Trigonal Ti2PtNiGe2 from first principles

The starting structure is that of TiPtGe (F-43m), with 1/2 of the Pt replaced by Ni in one ordered arrangement.

We optimised the atoms and lattice with plane-wave PBEsol in Quantum ESPRESSO, keeping the symmetry. We then ran LDA (VASP) on the result. For comparison we relaxed it with the machine-learned potential MACE-MPA-0.

Computing times, on virtual CPUs of a shared server
Method | k-points | One run
PBEsol (Quantum ESPRESSO) | 8×8×8 | 1.7 min on 8 CPUs
LDA (VASP) | 8×8×8 | not given
MACE-MPA-0 | n/a | under 1 s on 1 CPU
One run is the wall time to compute the 6-atom cell from scratch, at fixed geometry with those k-points, plus any analysis of its bands, orbitals and charges, which differs between methods.

The properties listed below are for a state with no moment on Ni. Spin-orbit coupling is left out of the properties listed below, though the crystal holds Pt.

The crystal is trigonal (R3m). Its primitive cell in POSCAR format:
Ti2PtNiGe2
1.0
-4.0702 0 0
2.0351 -3.5249 0
2.0351 1.175 6.6691
Ti Ni Ge Pt
2 1 2 1
Direct
0.0066 0.0033 0.01
0.9909 0.4955 0.4864
0.7508 0.3754 0.1262
0.511 0.2555 0.7664
0.4916 0.7458 0.2374
0.7491 0.8746 0.6237

At 0 K, PBEsol in the program VASP finds no imaginary vibration at the zone centre.

Property | Method and value
Band gap (eV) | PBEsol gives 0.81, LDA gives 0.82
Formation energy (eV/atom) | PBEsol gives −0.796, MACE-MPA-0 gives −0.721
Volume per atom (Å³) | PBEsol gives 15.95, MACE-MPA-0 gives 16.69
Bulk modulus (GPa) | MACE-MPA-0 gives 149
Harmonic-mean electron mass (m_e) | LDA gives 2.501
Harmonic-mean hole mass (m_e) | LDA gives 1.04
Shear modulus (GPa) | MACE-MPA-0 gives 56
Debye temperature from elasticity (K) | MACE-MPA-0 gives 342
Highest TO phonon at Γ (cm⁻¹) | MACE-MPA-0 gives 252

In PBEsol the gap is indirect; the valence edge is mainly Ti d.